Relaxed structures: CrMn3P4

In CrMn3P4, every Mn atom was replaced by Ti or V. Each began in the structure of CrMn3P4, and the atoms and the lattice relaxed within its symmetry.

CrMn3P4 (Pm), spin-polarized, relaxed in PBEsol:
{"group": "Pm", "cell": {"a": 5.239, "b": 2.957, "c": 5.868, "beta": 90.05}, "sites": [["Cr", "1a", 0.9972, 0, 0.9985], ["Mn", "1a", 0.499, 0, 0.8962], ["Mn", "1b", 0.0102, 0.5, 0.3882], ["Mn", "1b", 0.5113, 0.5, 0.5005], ["P", "1a", 0.3165, 0, 0.2624], ["P", "1a", 0.8163, 0, 0.6306], ["P", "1b", 0.1917, 0.5, 0.7538], ["P", "1b", 0.6874, 0.5, 0.1373]]}

CrV3P4 (Pm), held on the lattice of CrMn3P4, relaxed in PBEsol:
{"group": "Pm", "cell": {"a": 5.239, "b": 2.957, "c": 5.868, "beta": 90.05}, "sites": [["Cr", "1a", 0.9969, 0, 0.0105], ["P", "1a", 0.3269, 0, 0.2535], ["P", "1a", 0.8301, 0, 0.6394], ["P", "1b", 0.1751, 0.5, 0.7601], ["P", "1b", 0.6851, 0.5, 0.1301], ["V", "1a", 0.4948, 0, 0.8807], ["V", "1b", 0.011, 0.5, 0.3823], ["V", "1b", 0.5096, 0.5, 0.5109]]}
